Relaxed structures: Pb2TiNbO6

In Pb2TiNbO6, every Ti atom was replaced by Sc, Fe or Bi. Each began in the structure of Pb2TiNbO6, and the atoms and the lattice relaxed within its symmetry.

Pb2TiNbO6 (P4/mmm), relaxed in PBEsol+U (VASP):
{"group": "P4/mmm", "cell": {"a": 3.993, "c": 7.982}, "sites": [["Nb", "1d", 0.5, 0.5, 0.5], ["O", "2e", 0, 0.5, 0.5], ["O", "2f", 0, 0.5, 0], ["O", "2h", 0.5, 0.5, 0.2481], ["Pb", "2g", 0, 0, 0.2351], ["Ti", "1c", 0.5, 0.5, 0]]}

Pb2TiNbO6 (P4/mmm), relaxed in mBEEF (VASP):
{"group": "P4/mmm", "cell": {"a": 4.003, "c": 8.002}, "sites": [["Nb", "1d", 0.5, 0.5, 0.5], ["O", "2e", 0, 0.5, 0.5], ["O", "2f", 0, 0.5, 0], ["O", "2h", 0.5, 0.5, 0.2481], ["Pb", "2g", 0, 0, 0.2317], ["Ti", "1c", 0.5, 0.5, 0]]}

Pb2TiNbO6 (P4/mmm), relaxed in r2SCAN+rVV10 (our DFT code):
{"group": "P4/mmm", "cell": {"a": 3.991, "c": 7.975}, "sites": [["Nb", "1d", 0.5, 0.5, 0.5], ["O", "2e", 0, 0.5, 0.5], ["O", "2f", 0, 0.5, 0], ["O", "2h", 0.5, 0.5, 0.2475], ["Pb", "2g", 0, 0, 0.2316], ["Ti", "1c", 0.5, 0.5, 0]]}

Pb2ScNbO6 (P4/mmm), unstable to distortion according to a learned potential, relaxed in PBEsol+U (VASP):
{"group": "P4/mmm", "cell": {"a": 4.042, "c": 8.133}, "sites": [["Nb", "1d", 0.5, 0.5, 0.5], ["O", "2e", 0, 0.5, 0.5], ["O", "2f", 0, 0.5, 0], ["O", "2h", 0.5, 0.5, 0.2603], ["Pb", "2g", 0, 0, 0.221], ["Sc", "1c", 0.5, 0.5, 0]]}

Pb2ScNbO6 (P4/mmm), unstable to distortion according to a learned potential, relaxed in mBEEF (VASP):
{"group": "P4/mmm", "cell": {"a": 4.07, "c": 8.185}, "sites": [["Nb", "1d", 0.5, 0.5, 0.5], ["O", "2e", 0, 0.5, 0.5], ["O", "2f", 0, 0.5, 0], ["O", "2h", 0.5, 0.5, 0.2628], ["Pb", "2g", 0, 0, 0.2215], ["Sc", "1c", 0.5, 0.5, 0]]}

Pb2ScNbO6 (P4/mmm), unstable to distortion according to a learned potential, relaxed in HSE06 (our DFT code):
{"group": "P4/mmm", "cell": {"a": 4.048, "c": 8.146}, "sites": [["Nb", "1d", 0.5, 0.5, 0.5], ["O", "2e", 0, 0.5, 0.5], ["O", "2f", 0, 0.5, 0], ["O", "2h", 0.5, 0.5, 0.2619], ["Pb", "2g", 0, 0, 0.2211], ["Sc", "1c", 0.5, 0.5, 0]]}

Pb2FeNbO6 (P4/mmm), spin-polarized, unstable to distortion according to a learned potential, relaxed in PBEsol+U (VASP):
{"group": "P4/mmm", "cell": {"a": 3.978, "c": 8.0}, "sites": [["Fe", "1c", 0.5, 0.5, 0], ["Nb", "1d", 0.5, 0.5, 0.5], ["O", "2e", 0, 0.5, 0.5], ["O", "2f", 0, 0.5, 0], ["O", "2h", 0.5, 0.5, 0.2543], ["Pb", "2g", 0, 0, 0.2178]]}

Pb2FeNbO6 (P4/mmm), spin-polarized, unstable to distortion according to a learned potential, relaxed in mBEEF (VASP):
{"group": "P4/mmm", "cell": {"a": 3.99, "c": 8.099}, "sites": [["Fe", "1c", 0.5, 0.5, 0], ["Nb", "1d", 0.5, 0.5, 0.5], ["O", "2e", 0, 0.5, 0.5], ["O", "2f", 0, 0.5, 0], ["O", "2h", 0.5, 0.5, 0.2573], ["Pb", "2g", 0, 0, 0.2176]]}

Pb2FeNbO6 (P4/mmm), spin-polarized, unstable to distortion according to a learned potential, relaxed in HSE06 (our DFT code):
{"group": "P4/mmm", "cell": {"a": 3.985, "c": 8.044}, "sites": [["Fe", "1c", 0.5, 0.5, 0], ["Nb", "1d", 0.5, 0.5, 0.5], ["O", "2e", 0, 0.5, 0.5], ["O", "2f", 0, 0.5, 0], ["O", "2h", 0.5, 0.5, 0.2567], ["Pb", "2g", 0, 0, 0.2178]]}

Pb2BiNbO6 (P4/mmm), unstable to distortion according to a learned potential, relaxed in PBEsol+U (VASP):
{"group": "P4/mmm", "cell": {"a": 4.218, "c": 8.419}, "sites": [["Bi", "1c", 0.5, 0.5, 0], ["Nb", "1d", 0.5, 0.5, 0.5], ["O", "2e", 0, 0.5, 0.5], ["O", "2f", 0, 0.5, 0], ["O", "2h", 0.5, 0.5, 0.2724], ["Pb", "2g", 0, 0, 0.2511]]}

Pb2BiNbO6 (P4/mmm), unstable to distortion according to a learned potential, relaxed in mBEEF (VASP):
{"group": "P4/mmm", "cell": {"a": 4.249, "c": 8.462}, "sites": [["Bi", "1c", 0.5, 0.5, 0], ["Nb", "1d", 0.5, 0.5, 0.5], ["O", "2e", 0, 0.5, 0.5], ["O", "2f", 0, 0.5, 0], ["O", "2h", 0.5, 0.5, 0.2746], ["Pb", "2g", 0, 0, 0.2491]]}

Pb2BiNbO6 (P4/mmm), unstable to distortion according to a learned potential, relaxed in HSE06 (our DFT code):
{"group": "P4/mmm", "cell": {"a": 4.234, "c": 8.448}, "sites": [["Bi", "1c", 0.5, 0.5, 0], ["Nb", "1d", 0.5, 0.5, 0.5], ["O", "2e", 0, 0.5, 0.5], ["O", "2f", 0, 0.5, 0], ["O", "2h", 0.5, 0.5, 0.2747], ["Pb", "2g", 0, 0, 0.2482]]}
